Relaxed structures: InAs

In InAs, a fraction x of the As atoms was replaced by N. Every composition used one cell of 8 atoms with 4 of these sites, and the atoms and the lattice relaxed.

In4As3N (P-43m), relaxed in PBE (VASP):
{"group": "P-43m", "cell": {"a": 5.898}, "sites": [["As", "3c", 0, 0.5, 0.5], ["In", "4e", 0.2237, 0.2237, 0.7763], ["N", "1a", 0, 0, 0]]}

In2AsN (P-4m2), relaxed in PBE (VASP):
{"group": "P-4m2", "cell": {"a": 3.958, "c": 5.644}, "sites": [["As", "1c", 0.5, 0.5, 0.5], ["In", "2g", 0, 0.5, 0.2], ["N", "1a", 0, 0, 0]]}
